Relaxed structures: HfN

In HfN, every Hf atom was replaced by Ti or In. Each began in the structure of HfN, and the atoms and the lattice relaxed within its symmetry.

InN (Fm-3m), held on the lattice of HfN, relaxed in PBE (GPAW):
{"group": "Fm-3m", "cell": {"a": 4.549}, "sites": [["In", "4a", 0, 0, 0], ["N", "4b", 0, 0, 0.5]]}
